Relaxed structures: Sb2Ge3O9

Sheets with different numbers of (0001) layers were taken from layered Sb2Ge3O9, stacked as in the bulk. Each sheet stands free in vacuum, and its atoms and in-plane lattice relaxed.

Sb2Ge3O9 (P63/m), relaxed in r2SCAN+D3(BJ) (VASP):
{"group": "P6_3/m", "cell": {"a": 7.058, "c": 9.576}, "sites": [["Ge", "6h", 0.0812, 0.2906, 0.25], ["O", "6h", 0.073, 0.2652, 0.75], ["O", "12i", 0.0972, 0.4336, 0.0986], ["Sb", "4f", "1/3", "2/3", 0.5184]]}

Sb2Ge3O9 (P63/m), relaxed in rev-vdW-DF2 (VASP):
{"group": "P6_3/m", "cell": {"a": 7.071, "c": 9.716}, "sites": [["Ge", "6h", 0.0809, 0.2914, 0.25], ["O", "6h", 0.0732, 0.2692, 0.75], ["O", "12i", 0.0919, 0.4328, 0.0992], ["Sb", "4f", "1/3", "2/3", 0.5185]]}

Sb2Ge3O9 (P63/m), relaxed in LDA (CP2K):
{"group": "P6_3/m", "cell": {"a": 6.903, "c": 9.579}, "sites": [["Ge", "6h", 0.0779, 0.2916, 0.25], ["O", "6h", 0.07, 0.2683, 0.75], ["O", "12i", 0.0851, 0.4311, 0.1], ["Sb", "4f", "1/3", "2/3", 0.522]]}

A sheet of Sb2Ge3O9 (P63/m), 1 layer, relaxed in r2SCAN+D3(BJ) (VASP):
14
Lattice="7.1695 0 0 -3.5848 6.209 0 0 0 18.2185" pbc="T T F"
Sb 3.585 2.07 6.696
O 4.447 0.615 7.657
O 1.894 2.051 7.657
O 4.414 3.544 7.657
Ge 5.396 0.432 9.109
Ge 1.261 1.32 9.109
O -0.465 1.605 9.109
Ge 4.098 4.457 9.109
O 2.428 5.004 9.109
O -1.963 5.809 9.109
O 4.447 0.615 10.561
O 1.894 2.051 10.561
O 4.414 3.544 10.561
Sb 3.585 2.07 11.523

A sheet of Sb2Ge3O9 (P63/m), 1 layer, relaxed in rev-vdW-DF2 (VASP):
14
Lattice="7.2317 0 0 -3.6159 6.2629 0 0 0 18.2185" pbc="T T F"
Sb 3.616 2.088 6.694
O 4.49 0.6 7.643
O 1.891 2.075 7.643
O 4.467 3.588 7.643
Ge 5.447 0.424 9.109
Ge 1.26 1.333 9.109
O -0.48 1.626 9.109
Ge 4.141 4.505 9.109
O 2.448 5.034 9.109
O -1.968 5.865 9.109
O 4.49 0.6 10.576
O 1.891 2.075 10.576
O 4.467 3.588 10.576
Sb 3.616 2.088 11.525

A sheet of Sb2Ge3O9 (P63/m), 1 layer, relaxed in LDA (CP2K):
14
Lattice="7.1164 0 0 -3.5582 6.163 0 0 0 18.2185" pbc="T T F"
Sb 3.558 2.054 6.745
O 4.423 0.559 7.675
O 1.831 2.053 7.675
O 4.421 3.551 7.675
Ge 5.363 0.4 9.109
Ge 1.223 1.318 9.109
O -0.483 1.581 9.109
Ge 4.088 4.445 9.109
O 2.43 4.955 9.109
O -1.948 5.79 9.109
O 4.423 0.559 10.543
O 1.831 2.053 10.543
O 4.421 3.551 10.543
Sb 3.558 2.054 11.474

A sheet of Sb2Ge3O9 (P63/m), 2 layers, relaxed in r2SCAN+D3(BJ) (VASP):
28
Lattice="7.1226 0 0 -3.5613 6.1684 0 0 0 23.0759" pbc="T T F"
Sb 3.561 2.056 6.697
O 4.485 0.639 7.657
O 1.873 1.964 7.657
O 4.326 3.564 7.657
Ge 5.358 0.475 9.161
Ge 1.294 1.291 9.161
O -0.433 1.616 9.203
Ge 4.032 4.402 9.161
O 2.378 4.985 9.203
O -1.945 5.735 9.203
O 4.341 0.597 10.562
O 1.908 2.11 10.562
O 4.435 3.461 10.562
Sb 0 4.112 11.388
Sb 3.561 2.056 11.688
O -0.874 2.708 12.514
O 1.653 4.058 12.514
O -0.78 5.571 12.514
O 5.506 0.433 13.873
O 1.183 1.183 13.873
Ge -0.471 1.766 13.915
O 3.994 4.552 13.873
Ge 2.267 4.877 13.915
Ge -1.796 5.693 13.915
O -0.765 2.604 15.419
O 1.689 4.204 15.419
O -0.924 5.529 15.419
Sb 0 4.112 16.379

A sheet of Sb2Ge3O9 (P63/m), 2 layers, relaxed in rev-vdW-DF2 (VASP):
28
Lattice="7.1614 0 0 -3.5807 6.202 0 0 0 23.0759" pbc="T T F"
Sb 3.581 2.067 6.665
O 4.531 0.627 7.613
O 1.858 1.965 7.613
O 4.353 3.61 7.613
Ge 5.387 0.476 9.146
Ge 1.299 1.299 9.146
Ge 4.056 4.428 9.146
O -0.442 1.641 9.206
O 2.381 4.999 9.206
O -1.939 5.765 9.206
O 4.341 0.572 10.546
O 1.906 2.157 10.546
O 4.495 3.473 10.546
Sb 0 4.135 11.381
Sb 3.581 2.067 11.695
O -0.915 2.729 12.53
O 1.675 4.045 12.53
O -0.76 5.63 12.53
O 5.52 0.437 13.87
O 1.2 1.203 13.87
Ge -0.475 1.774 13.93
O 4.023 4.561 13.87
Ge 2.282 4.903 13.93
Ge -1.806 5.726 13.93
O -0.773 2.592 15.463
O 1.723 4.237 15.463
O -0.95 5.575 15.463
Sb 0 4.135 16.411

A sheet of Sb2Ge3O9 (P63/m), 2 layers, relaxed in LDA (CP2K):
28
Lattice="7.0192 0 0 -3.5096 6.0788 0 0 0 23.0759" pbc="T T F"
Sb 3.51 2.026 6.767
O 4.453 0.582 7.699
O 1.787 1.931 7.699
O 4.289 3.566 7.699
Ge 5.277 0.453 9.209
Ge 1.263 1.282 9.209
Ge 3.989 4.344 9.209
O -0.445 1.597 9.275
O 2.349 4.895 9.275
O -1.904 5.666 9.275
O 4.239 0.525 10.568
O 1.845 2.145 10.568
O 4.445 3.408 10.568
Sb 0 4.053 11.334
Sb 3.51 2.026 11.742
O -0.935 2.671 12.508
O 1.664 3.934 12.508
O -0.729 5.553 12.508
O 5.414 0.413 13.8
O 1.16 1.184 13.8
O 3.955 4.482 13.8
Ge -0.479 1.735 13.867
Ge 2.246 4.796 13.867
Ge -1.767 5.626 13.867
O -0.779 2.513 15.377
O 1.723 4.147 15.377
O -0.944 5.497 15.377
Sb 0 4.053 16.308
